Relaxed structures: AlBN2

In AlBN2, every Al atom was replaced by Sc or In. Each began in the structure of AlBN2, and the atoms and the lattice relaxed within its symmetry.

ScBN2 (P3m1), unstable to distortion according to a learned potential, relaxed in PBE (VASP):
{"group": "P3m1", "cell": {"a": 3.089, "c": 4.992}, "sites": [["B", "1a", 0, 0, 0.0238], ["N", "1a", 0, 0, 0.3189], ["N", "1b", "1/3", "2/3", 0.9214], ["Sc", "1b", "1/3", "2/3", 0.4959]]}

ScBN2 (P3m1), held on the lattice of AlBN2, relaxed in PBE (VASP):
{"group": "P3m1", "cell": {"a": 2.87, "c": 4.682}, "sites": [["B", "1a", 0, 0, 0.0109], ["N", "1a", 0, 0, 0.3154], ["N", "1b", "1/3", "2/3", 0.9278], ["Sc", "1b", "1/3", "2/3", 0.506]]}
